Monoclinic CoRu3Ni4Si4 from first principles

CoRu3Ni4Si4 was derived from CoNiSi (Pnma) by replacing 75% of the Co by Ru in an ordered pattern.

How was it computed?
Structure relaxed by r2SCAN in a DFT program. Relaxed separately: PBEsol and the machine-learned potential MACE-MPA-0.

Computing times, on virtual CPUs of a shared AMD EPYC server
Method | k-points | One run
r2SCAN | 6×8×4 | 3.1 min on 1 CPU
PBEsol | 6×8×4 | 1.9 min on 1 CPU
r2SCAN (second run) | 6×8×4 | 2.1 min on 1 CPU
MACE-MPA-0 | n/a | under 1 s on 1 CPU
One run is the wall time to compute the 12-atom cell from scratch, at fixed geometry with those k-points, plus any analysis of its bands, orbitals and charges, which differs between methods.

The properties listed below are for a state with no moment on Co or Ni. The density of states is a broadened average over interpolated bands, and can be 20% or more from the value at the Fermi level itself.

What does the calculation predict?
Property | Method and value
Formation energy (eV/atom) | r2SCAN gives −0.479, PBEsol gives −0.558, MACE-MPA-0 gives −0.516
Volume per atom (Å³) | r2SCAN gives 11.58, PBEsol gives 11.50, MACE-MPA-0 gives 11.74
Bulk modulus (GPa) | r2SCAN gives 250, PBEsol gives 252, MACE-MPA-0 gives 219
Density of states within 0.4 eV of E_F (states/eV per atom) | r2SCAN gives 0.81, PBEsol gives 0.82

It has no band gap in r2SCAN, and the states at the Fermi level are mainly Ru d, Ni d and Co d.

What is known of its stability?
At 0 K, PBEsol finds no imaginary vibration at the zone centre. Its r2SCAN energy of mixing from CoNiSi and RuNiSi in the Pnma structure is +16 meV/atom.

Where are the atoms?
data_CoRu3Ni4Si4
_symmetry_space_group_name_H-M 'Pm'
_symmetry_Int_Tables_number 6
_cell_length_a 5.434
_cell_length_b 3.685
_cell_length_c 6.939
_cell_angle_alpha 90
_cell_angle_beta 90.27
_cell_angle_gamma 90
loop_
_atom_site_label
_atom_site_fract_x
_atom_site_fract_y
_atom_site_fract_z
Si1 0.7499 0.5 0.6221
Si2 0.2561 0 0.3805
Si3 0.7578 0 0.1147
Si4 0.2353 0.5 0.8798
Ru1 0.5303 0.5 0.3106
Ru2 0.472 0 0.6903
Co1 0.9683 0 0.8116
Ru3 0.0299 0.5 0.191
Ni1 0.6547 0.5 0.9367
Ni2 0.345 0 0.0573
Ni3 0.8488 0 0.4412
Ni4 0.1518 0.5 0.5641